Tetragonal Ba4PBiS from first principles

Ba4PBiS was modelled from Ba4PBiO (I4mm) by replacing O by S.

HSE06: hybrid DFT (VASP), gave the structure
r2SCAN: meta-GGA DFT (VASP), relaxed for itself
MACE-MPA-0: machine-learned potential, relaxed for itself

Computing times, on virtual CPUs of a shared Intel Xeon server
Method | k-points | One run
HSE06 (VASP) | 3×3×3 | not given
r2SCAN (VASP) | 5×5×5 | not given
TASK (GPAW) | 5×5×5 | 20 min on 2 CPUs
ωB97X (VASP) | 3×3×3 | not given
MACE-MPA-0 | n/a | under 1 s on 1 CPU
One run is the wall time to compute the 7-atom cell from scratch, at fixed geometry with those k-points, plus any analysis of its bands, orbitals and charges, which differs between methods. Semilocal runs correct the energies, forces and stresses of HSE06 (VASP) for a coarse k-mesh, and a single run's time leaves them out.

A machine-learned potential finds that this structure, once disturbed, distorts and gains at least 130 meV per atom. Spin-orbit coupling is left out of the properties listed below, though the crystal holds Bi. The formation energy's elemental references include orthorhombic P and the S8 molecule. The HSE06 k-mesh is coarse, which can put its gap about 0.05 eV off.

Property | Method and value
Band gap (eV) | HSE06 gives 1.05, r2SCAN gives 0.86
Formation energy (eV/atom) | HSE06 gives −1.259, r2SCAN gives −1.349, MACE-MPA-0 gives −1.069
Volume per atom (Å³) | HSE06 gives 41.58, r2SCAN gives 41.79, MACE-MPA-0 gives 41.80
Harmonic-mean electron mass (m_e) | HSE06 gives 0.157, r2SCAN gives 0.331

ωB97X typically makes a semiconductor's gap 4.2 eV too wide. The hybrid ωB97X in the program VASP disagrees on the band gap, giving 4.77 eV. TASK in the program GPAW disagrees on the band gap, giving 1.60 eV.

At 0 K, MACE-MPA-0 finds it unstable, with imaginary vibration at the zone centre (down to 67i cm⁻¹).

data_Ba4PBiS
_symmetry_space_group_name_H-M 'I4mm'
_symmetry_Int_Tables_number 107
_cell_length_a 5.741
_cell_length_b 5.741
_cell_length_c 17.66
_cell_angle_alpha 90
_cell_angle_beta 90
_cell_angle_gamma 90
loop_
_atom_site_label
_atom_site_fract_x
_atom_site_fract_y
_atom_site_fract_z
S1 0 0 0.8268
P1 0 0 0.4629
Ba1 0 0 0.0122
Ba2 0 0 0.6451
Ba3 0 0.5 0.3435
Bi1 0 0 0.2015